Relaxed structures: YScIn2N4

In YScIn2N4, one Y atom in 4 was replaced by Mg or Hf. All runs used one cell of 32 atoms, in which the atoms and the lattice relaxed.

Mg substituting for Y in YScIn2N4 (Pmmm), 1 in 4, relaxed in PBEsol (VASP):
{"group": "Fmmm", "cell": {"a": 9.267, "b": 13.092, "c": 13.149}, "sites": [["In", "32p", 0.2484, 0.124, 0.1262], ["Mg", "4a", 0, 0, 0], ["N", "8d", 0.25, 0, 0.25], ["N", "8e", 0.25, 0.25, 0], ["N", "8f", 0.25, 0.25, 0.25], ["N", "8g", 0.2412, 0, 0], ["N", "16m", 0, 0.1243, 0.1322], ["N", "16m", 0, 0.1252, 0.3688], ["Sc", "8c", 0, 0.25, 0.25], ["Sc", "8i", 0, 0, 0.2464], ["Y", "4b", 0, 0, 0.5], ["Y", "8h", 0, 0.2446, 0]]}

Hf substituting for Y in YScIn2N4 (Pmmm), 1 in 4, relaxed in PBEsol (VASP):
{"group": "Fmmm", "cell": {"a": 9.406, "b": 13.095, "c": 13.112}, "sites": [["Hf", "4a", 0, 0, 0], ["In", "32p", 0.2491, 0.1273, 0.375], ["N", "8d", 0.25, 0, 0.25], ["N", "8e", 0.25, 0.25, 0], ["N", "8f", 0.25, 0.25, 0.25], ["N", "8g", 0.2391, 0, 0], ["N", "16m", 0, 0.1247, 0.1185], ["N", "16m", 0, 0.1327, 0.3747], ["Sc", "8c", 0, 0.25, 0.25], ["Sc", "8h", 0, 0.2477, 0], ["Y", "4b", 0, 0, 0.5], ["Y", "8i", 0, 0, 0.2486]]}
